Relaxed structures: ScN

In ScN, a fraction x of the Sc atoms was replaced by Ti. Every composition used one cell of 8 atoms with 4 of these sites, and the atoms and the lattice relaxed.

Sc3TiN4 (Pm-3m), relaxed in PBE (VASP):
{"group": "Pm-3m", "cell": {"a": 4.443}, "sites": [["N", "1b", 0.5, 0.5, 0.5], ["N", "3d", 0, 0, 0.5], ["Sc", "3c", 0, 0.5, 0.5], ["Ti", "1a", 0, 0, 0]]}

ScTiN2 (P4/mmm), relaxed in PBE (VASP):
{"group": "P4/mmm", "cell": {"a": 3.096, "c": 4.368}, "sites": [["N", "1b", 0, 0, 0.5], ["N", "1c", 0.5, 0.5, 0], ["Sc", "1d", 0.5, 0.5, 0.5], ["Ti", "1a", 0, 0, 0]]}

ScTi3N4 (Pm-3m), relaxed in PBE (VASP):
{"group": "Pm-3m", "cell": {"a": 4.312}, "sites": [["N", "1a", 0, 0, 0], ["N", "3c", 0, 0.5, 0.5], ["Sc", "1b", 0.5, 0.5, 0.5], ["Ti", "3d", 0, 0, 0.5]]}
